Relaxed structures: YNi4B

A uniaxial stress strained YNi4B along [11-20]. Positive strain is tensile. Indices refer to the conventional cell of the ordered crystal (P6/mmm). The atoms and the rest of the lattice relaxed, so that the only stress is the imposed one.

YNi4B (P6/mmm), -1.5% uniaxial strain along [11-20], relaxed in PBEsol (VASP):
{"group": "Cmmm", "cell": {"a": 4.841, "b": 8.543, "c": 6.9}, "sites": [["B", "4j", 0, 0.3342, 0.5], ["Ni", "4i", 0, 0.3319, 0], ["Ni", "4l", 0, 0.5, 0.2892], ["Ni", "8m", 0.25, 0.25, 0.2904], ["Y", "2a", 0, 0, 0], ["Y", "2d", 0, 0, 0.5]]}

YNi4B (P6/mmm), +1.5% uniaxial strain along [11-20], relaxed in PBEsol (VASP):
{"group": "Cmmm", "cell": {"a": 4.989, "b": 8.48, "c": 6.841}, "sites": [["B", "4j", 0, 0.3324, 0.5], ["Ni", "4i", 0, 0.3346, 0], ["Ni", "4l", 0, 0.5, 0.2922], ["Ni", "8m", 0.25, 0.25, 0.291], ["Y", "2a", 0, 0, 0], ["Y", "2d", 0, 0, 0.5]]}

YNi4B (P6/mmm), +3% uniaxial strain along [11-20], relaxed in PBEsol (VASP):
{"group": "Cmmm", "cell": {"a": 5.063, "b": 8.446, "c": 6.817}, "sites": [["B", "4j", 0, 0.3314, 0.5], ["Ni", "4i", 0, 0.3357, 0], ["Ni", "4l", 0, 0.5, 0.2934], ["Ni", "8m", 0.25, 0.25, 0.2912], ["Y", "2a", 0, 0, 0], ["Y", "2d", 0, 0, 0.5]]}

YNi4B (P6/mmm), +3% uniaxial strain along [11-20], other dimensions held, relaxed in PBEsol (VASP):
{"group": "Cmmm", "cell": {"a": 5.063, "b": 8.513, "c": 6.868}, "sites": [["B", "4j", 0, 0.3319, 0.5], ["Ni", "4i", 0, 0.3353, 0], ["Ni", "4l", 0, 0.5, 0.2936], ["Ni", "8m", 0.25, 0.25, 0.292], ["Y", "2a", 0, 0, 0], ["Y", "2d", 0, 0, 0.5]]}
